Computed properties of PdCuAl4 (P4/mmm)

PdCuAl4 was built from PtCuAl4 (P4/mmm; itself made from Al2Cu by substitution) by replacing Pt by Ag, then replacing Ag by Pd.

How was it computed?
PBE: plane-wave DFT (GPAW), gave the structure
PET-OMat-S: machine-learned potential, relaxed for itself
SCAN: meta-GGA DFT (VASP), at the PBE geometry
PBEsol: plane-wave DFT (VASP), at the PBE geometry

Computing times, on virtual CPUs of a shared server
Method | k-points | One run
PBE (GPAW) | 10×10×6 | 3.3 min on 2 CPUs
PBEsol (VASP) | 10×10×6 | not given
SCAN (VASP) | 10×10×6 | not given
PET-OMat-S | n/a | under 1 s on 1 CPU
One run is the wall time to compute the 6-atom cell from scratch, at fixed geometry with those k-points, plus any analysis of its bands, orbitals and charges, which differs between methods.

A machine-learned potential finds that this structure, once disturbed, distorts and gains at least 58 meV per atom. The last PBE run on this cell left a force of 2.26 eV/Å and a stress of 20.3 GPa, so it isn't at rest in the electronic state that this run found. That state may be a false one, with values that are far off. The density of states is a broadened average over interpolated bands, and can be 20% or more from the value at the Fermi level itself.

Where are the atoms?
data_PdCuAl4
_symmetry_space_group_name_H-M 'P4/mmm'
_symmetry_Int_Tables_number 123
_cell_length_a 4.221
_cell_length_b 4.221
_cell_length_c 5.756
_cell_angle_alpha 90
_cell_angle_beta 90
_cell_angle_gamma 90
loop_
_atom_site_label
_atom_site_fract_x
_atom_site_fract_y
_atom_site_fract_z
Al1 0 0.5 0.2435
Cu1 0 0 0
Pd1 0 0 0.5

What is known of its stability?
At 0 K, PET-OMat-S finds it unstable, with imaginary vibration in a supercell of 48 atoms (down to 186i cm⁻¹).

What does the calculation predict?
Property | Method and value
Formation energy (eV/atom) | PET-OMat-S gives −0.268
Volume per atom (Å³) | PBE gives 17.09, PET-OMat-S gives 16.97
Bulk modulus (GPa) | PET-OMat-S gives 99
Density of states at E_F (states/eV per atom) | PBE gives 0.62, SCAN gives 0.32, PBEsol gives 0.34

It has no band gap in PBE. In VASP, PBE gives a density of states at E_F of 0.34 states/eV per atom. The force field EAM has no result, as it relaxes the parent to another structure.